Relaxed structures: BiAlO3

In BiAlO3, every Al atom was replaced by Sc or Ga. Each began in the structure of BiAlO3, and the atoms and the lattice relaxed within its symmetry.

BiScO3 (I4/mcm), unstable to distortion according to a learned potential, relaxed in r2SCAN (our DFT code):
{"group": "I4/mcm", "cell": {"a": 5.663, "c": 8.099}, "sites": [["Bi", "4b", 0, 0.5, 0.25], ["O", "4a", 0, 0, 0.25], ["O", "8h", 0.172, 0.328, 0], ["Sc", "4c", 0, 0, 0]]}

BiGaO3 (I4/mcm), unstable to distortion according to a learned potential, relaxed in r2SCAN (our DFT code):
{"group": "I4/mcm", "cell": {"a": 5.418, "c": 7.843}, "sites": [["Bi", "4b", 0, 0.5, 0.25], ["Ga", "4c", 0, 0, 0], ["O", "4a", 0, 0, 0.25], ["O", "8h", 0.1896, 0.3104, 0]]}

BiGaO3 (I4/mcm), held on the lattice of BiAlO3, relaxed in r2SCAN (our DFT code):
{"group": "I4/mcm", "cell": {"a": 5.302, "c": 7.616}, "sites": [["Bi", "4b", 0, 0.5, 0.25], ["Ga", "4c", 0, 0, 0], ["O", "4a", 0, 0, 0.25], ["O", "8h", 0.1925, 0.3075, 0]]}

BiGaO3 (I4/mcm), held on the lattice of BiAlO3, relaxed in PBE (VASP):
{"group": "I4/mcm", "cell": {"a": 5.353, "c": 7.69}, "sites": [["Bi", "4b", 0, 0.5, 0.25], ["Ga", "4c", 0, 0, 0], ["O", "4a", 0, 0, 0.25], ["O", "8h", 0.1908, 0.3092, 0]]}
